Relaxed structures: Rb2Se

In Rb2Se, every Se atom was replaced by S or Te. Each began in the structure of Rb2Se, and the atoms and the lattice relaxed within its symmetry.

Rb2Se (Fm-3m), relaxed in r2SCAN+D4 (VASP):
{"group": "Fm-3m", "cell": {"a": 8.028}, "sites": [["Rb", "8c", 0.25, 0.25, 0.25], ["Se", "4a", 0, 0, 0]]}

Rb2S (Fm-3m), relaxed in r2SCAN+D4 (VASP):
{"group": "Fm-3m", "cell": {"a": 7.749}, "sites": [["Rb", "8c", 0.25, 0.25, 0.25], ["S", "4a", 0, 0, 0]]}

Rb2Te (Fm-3m), relaxed in PBE (GPAW):
{"group": "Fm-3m", "cell": {"a": 8.59}, "sites": [["Rb", "8c", 0.25, 0.25, 0.25], ["Te", "4a", 0, 0, 0]]}

Rb2Te (Fm-3m), relaxed in r2SCAN+D4 (VASP):
{"group": "Fm-3m", "cell": {"a": 8.528}, "sites": [["Rb", "8c", 0.25, 0.25, 0.25], ["Te", "4a", 0, 0, 0]]}

Rb2Te (Fm-3m), held on the lattice of Rb2Se, relaxed in PBEsol (VASP):
{"group": "Fm-3m", "cell": {"a": 7.956}, "sites": [["Rb", "8c", 0.25, 0.25, 0.25], ["Te", "4a", 0, 0, 0]]}

Rb2Te (Fm-3m), held on the lattice of Rb2Se, relaxed in PBE (GPAW):
{"group": "Fm-3m", "cell": {"a": 8.109}, "sites": [["Rb", "8c", 0.25, 0.25, 0.25], ["Te", "4a", 0, 0, 0]]}

Rb2Te (Fm-3m), held on the lattice of Rb2Se, relaxed in r2SCAN+D4 (VASP):
{"group": "Fm-3m", "cell": {"a": 8.028}, "sites": [["Rb", "8c", 0.25, 0.25, 0.25], ["Te", "4a", 0, 0, 0]]}
